Computed properties of LiBaCa3B3N6 (R-3m)

LiBaCa3B3N6 was modelled from LiSr4B3N6 (Im-3m) by replacing 25% of the Sr by Ba in an ordered pattern, then replacing Sr by Ca.

How was it computed?
We optimised the atoms and lattice with plane-wave HSE06 in VASP, keeping the symmetry. We then ran LAK (VASP) on the result. For comparison we relaxed it with r2SCAN (VASP) and the machine-learned potential PET-MAD-S 1.6.

Computing times, on virtual CPUs of a shared Intel Xeon server
Method | k-points | One run
HSE06 (VASP) | 3×3×3 | 3.7 min on 12 CPUs
r2SCAN (VASP) | 5×5×5 | 5.4 min on 1 CPU
LAK (VASP) | 5×5×5 | 7 min on 1 CPU
mTASK (VASP) | 5×5×5 | 24 min on 1 CPU
DD-r2SCANH (VASP) | 3×3×3 | 2.3 min on 12 CPUs
HSE06+BSE (VASP) | 5×5×5 | 32 min on 16 CPUs
PET-MAD-S 1.6 | n/a | under 1 s on 1 CPU
One run is the wall time to compute the 14-atom cell from scratch, at fixed geometry with those k-points, plus any analysis of its bands, orbitals and charges, which differs between methods. One run of DD-r2SCANH (VASP) leaves out the run for its permittivity. Semilocal runs correct the energies, forces and stresses of HSE06 (VASP) for a coarse k-mesh, and a single run's time leaves them out. The time of a method with +BSE in its name includes its semilocal bands and screening, but not the run whose gap it borrows.

The HSE06 k-mesh is coarse, which can put its gap about 0.05 eV off.

What does the calculation predict?
Property | Method and value
Band gap (eV) | HSE06 gives 3.92, r2SCAN gives 3.31, LAK gives 3.58
Formation energy (eV/atom) | HSE06 gives −1.190, r2SCAN gives −1.351, PET-MAD-S 1.6 gives −1.343
Volume per atom (Å³) | HSE06 gives 13.57, r2SCAN gives 13.57, PET-MAD-S 1.6 gives 13.53
Bulk modulus (GPa) | PET-MAD-S 1.6 gives 84
Harmonic-mean electron mass (m_e) | r2SCAN gives 0.414
Harmonic-mean hole mass (m_e) | r2SCAN gives 0.86

In HSE06 the gap is indirect. mTASK in the program VASP disagrees on the harmonic-mean electron mass, giving 0.708 m_e. Excitons were added by the Bethe-Salpeter equation (HSE06+BSE, in VASP), on r2SCAN bands moved rigidly to the gap of HSE06. The equation's k-mesh and limited bands can put its refractive index 5% off, or 10% near the absorption edge. HSE06's gap is often 1 to 3 eV too narrow in a wide-gap crystal, and about 1 eV in a thin film, which puts the excitons too low by as much, and an index up to 15% too high. In HSE06+BSE, the mean refractive index at 589 nm is 2.19.

What is known of its stability?
At 0 K, PET-MAD-S 1.6 finds no imaginary vibration at the zone centre.

Where are the atoms?
The crystal is trigonal, R-3m (No. 166, hexagonal axes), with a = 9.859 Å, c = 6.768 Å. Its sites are Li 3a (0, 0, 0); B 9e (0, 1/2, 0); N 18h (0.1144, 0.2288, 0.187); Ba 3b (0, 0, 1/2); Ca 9d (0, 1/2, 1/2).